PdPbF6 (R-3m)

The starting structure is a calculated one from the Open Quantum Materials Database.

Structure relaxed by PBEsol in the program VASP. Relaxed separately: the hybrid HSE06 (VASP), the machine-learned potential PET-MAD-S 1.6 and r2SCAN (VASP).

Computing times, on virtual CPUs of a shared AMD EPYC server
Method | k-points | One run
PBEsol (VASP) | 6×6×6 | not given
r2SCAN (VASP) | 6×6×6 | not given
HSE06 (VASP) | 3×3×3 | not given
r2SCANh (VASP) | 3×3×3 | not given
PET-MAD-S 1.6 | n/a | under 1 s on 1 CPU
PBEsol+DMFT (w2dynamics) | 8×8×8 | 10 min on 8 CPUs
One run is the wall time to compute the 8-atom cell from scratch, at fixed geometry with those k-points, plus any analysis of its bands, orbitals and charges, which differs between methods. Semilocal runs correct the energies, forces and stresses of HSE06 (VASP) and r2SCANh (VASP) for a coarse k-mesh, and a single run's time leaves them out. DMFT's k-points and times are for primitive cells, which can have fewer atoms, and one run covers its bands and all the iterations of its loop.

Spin-orbit coupling is left out of the properties listed below, though the crystal holds Pb. The HSE06 k-mesh is coarse, which can put its gap about 0.05 eV off.

data_PdPbF6
_symmetry_space_group_name_H-M 'R-3m'
_symmetry_Int_Tables_number 166
_cell_length_a 7.275
_cell_length_b 7.275
_cell_length_c 6.94
_cell_angle_alpha 90
_cell_angle_beta 90
_cell_angle_gamma 120
loop_
_atom_site_label
_atom_site_fract_x
_atom_site_fract_y
_atom_site_fract_z
F1 0.4299 0.2149 0.0065
Pd1 0 0 0.5
Pb1 0 0 0

Pd has 6 F at 1.92 Å.

At 0 K, PBEsol finds it unstable, with imaginary vibration at the zone centre (down to 54i cm⁻¹).

Band gap (eV): PBEsol gives 1.28, HSE06 gives 3.43, r2SCAN gives 1.75
Formation energy (eV/atom): PBEsol gives −1.738, HSE06 gives −1.784, PET-MAD-S 1.6 gives −1.941, r2SCAN gives −1.947
Volume per atom (Å³): PBEsol gives 13.25, HSE06 gives 13.68, PET-MAD-S 1.6 gives 13.45, r2SCAN gives 13.34
Bulk modulus (GPa): PBEsol gives 65, PET-MAD-S 1.6 gives 66, r2SCAN gives 70
Harmonic-mean electron mass (m_e): PBEsol gives 0.642, HSE06 gives 0.691, r2SCAN gives 0.706
Long-wavelength refractive index: PBEsol gives 2.00

In PBEsol the gap is indirect; the valence edge is mainly F p and Pd d; the conduction edge is mainly Pd d and F p. Dynamical mean-field theory (PBEsol+DMFT in w2dynamics; U = 5.2 eV and J = 0.7 eV on Pd d; a static U of 12 eV on F p) describes the paramagnet at 600 K. Such results depend on U and J, and a gap is typically 0.6 eV off. The paramagnet is an insulator, whose states are 34% Pd d just below the gap and 64% just above. It has a gap of about 2.2 eV and no large unscreened d moment.